Relaxed structures from a DFT study of Sn on Si's site in Si3N4 (P31c)

They can include metastable forms and reference structures, such as a clean host or a free molecule. Learned potentials proposed many of the starting structures, and made any amorphous part.

A periodic cell (N48Si35Sn, charge +1, net moment 1 μB), relaxed in DD-RSH-CAM:
84
Lattice="3.8763 -6.7139 5.6197 -7.7525 0 5.6197 -3.8763 -6.7139 -5.6197" pbc="T T T"
N -3.893 -6.681 -4.018
N -2.757 -8.712 -2.623
N -6.354 -6.67 -2.595
N -2.629 -4.548 -2.588
N -0.936 -10.202 -1.276
N -8.79 -6.405 -1.273
N -1.097 -6.422 -1.316
N -1.248 -2.33 -1.308
N -5.019 -9.281 -1.249
Si -3.591 -8.28 -1.158
N -3.923 -6.605 -1.187
Si -5.548 -6.103 -1.153
Si -2.579 -5.545 -1.18
N -5.649 -4.381 -1.147
Si -0.392 -7.436 -0.103
Si -6.177 -9.58 0.006
Si -7.972 -7.262 -0.002
Sn -2.378 -10.704 0.143
Si -5.25 -3.272 0.086
Si -2.329 -2.874 0.088
N -2.717 -8.645 0.239
N -6.333 -6.756 0.211
N -2.633 -4.55 0.222
N -5.568 -9.014 1.542
N -8.792 -6.979 1.507
N -1.003 -7.019 1.519
Si 0.288 -11.694 1.649
Si -10.327 -7.769 1.612
Si -5.501 -7.27 1.637
N -5.006 -4.088 1.593
N -1.622 -2.331 1.569
Si -2.562 -7.786 1.683
N -3.881 -6.66 1.698
Si -3.519 -4.991 1.669
Si -1.615 -0.59 1.687
N -1.175 -10.86 1.759
N -3.84 -11.16 2.484
N -7.779 -4.424 2.604
N 0.23 -4.429 2.744
Si -4.121 -12.853 2.821
Si -5.219 -10.148 2.798
Si -8.011 -6.138 2.807
Si -0.172 -6.141 2.818
Si -6.161 -3.861 2.849
Si -9.145 -3.396 2.754
Si 1.824 -3.559 2.918
Si -1.209 -3.435 2.871
N -6.438 -11.379 2.989
Si -2.288 -10.496 2.964
N 1.422 -6.809 2.96
N -6.354 -6.628 2.981
N -2.493 -4.623 3.004
N -6.497 -2.167 3.01
N -2.678 -8.819 3.067
N -5.033 -9.357 4.332
Si 2.275 -7.16 4.347
N -1.017 -6.434 4.339
Si -6.463 -12.306 4.45
Si -5.546 -6.17 4.433
Si -2.547 -5.598 4.444
N -5.569 -4.424 4.391
Si -7.261 -1.734 4.449
Si -3.584 -8.404 4.473
N -3.897 -6.703 4.467
N -7.861 -9.101 4.893
N -3.869 -2.232 5.315
N -0.017 -8.965 5.378
Si -6.274 -9.651 5.513
Si -0.277 -7.286 5.64
Si -5.173 -3.296 5.649
N -6.428 -6.921 5.716
N -6.567 -11.318 5.837
N 1.431 -6.85 5.801
N -2.674 -4.567 5.815
N -2.63 -8.805 5.858
N -6.46 -2.144 5.859
N -5.65 -9.061 7.065
Si -5.553 -7.34 7.132
N -1.052 -6.985 7.158
N -3.92 -6.73 7.235
N -4.969 -4.057 7.189
Si -2.576 -7.822 7.265
Si -3.541 -5.03 7.253
N -3.826 -6.807 10.04
